Pb2SiGeO8 (Pm)

Pb2SiGeO8 was modelled from PbSiO4 (Pmn21; itself made from SiO2 by substitution) by replacing 50% of the Si by Ge in an ordered pattern.

Method
Quantum ESPRESSO relaxed the cell in LDA, with GBRV 1.5 ultrasoft LDA pseudopotentials, cutoffs of 40 Ry for the orbitals and 320 Ry for the density, and Gaussian smearing of 0.02 eV. That geometry also served for the hybrid HSE06 (VASP). A copy was also relaxed with the machine-learned potential MACE-MPA-0.

Computing times, on virtual CPUs of a shared server
Method | k-points | One run
LDA (Quantum ESPRESSO) | 8×3×6 | 3.8 min on 2 CPUs
r2SCAN+D3(BJ) (GPAW) | 8×3×6 | not given
HSE06 (VASP) | 5×2×3 | not given
MACE-MPA-0 | n/a | under 1 s on 1 CPU
One run is the wall time to compute the 12-atom cell from scratch, at fixed geometry with those k-points, plus any analysis of its bands, orbitals and charges, which differs between methods.

Spin-orbit coupling is left out of the properties listed below, though the crystal holds Pb.

Structure
The crystal is monoclinic (Pm). Its primitive cell in extended XYZ format, in Å:
12
Lattice="3.0589 0 0 0 9.5177 -0.0391 0 -0.0182 4.5031" pbc="T T T"
O 1.529 7.168 1.098
O 0 7.733 3.018
O 1.529 5.198 3.48
O 0 4.362 1.216
O 1.529 1.769 0.805
O 0 2.389 3.297
O 1.529 0.155 3.529
O 0 9.229 1.341
Ge 0 0.964 -0.002
Si 1.529 8.475 2.236
Pb 0 6.194 0.01
Pb 1.529 3.38 2.254

Stability
At 0 K, MACE-MPA-0 finds no imaginary vibration in a supercell of 48 atoms.

Properties
Property | Method and value
Band gap (eV) | LDA gives 0.34, HSE06 gives 1.58
Formation energy (eV/atom) | LDA gives −1.721, MACE-MPA-0 gives −1.498
Volume per atom (Å³) | LDA gives 10.92, MACE-MPA-0 gives 11.66
Bulk modulus (GPa) | MACE-MPA-0 gives 154
Harmonic-mean electron mass (m_e) | LDA gives 0.309

In LDA the gap is nearly direct; the valence edge is mainly O p. Local-orbital AM05 in the program SIESTA disagrees on the harmonic-mean electron mass, giving 0.766 m_e.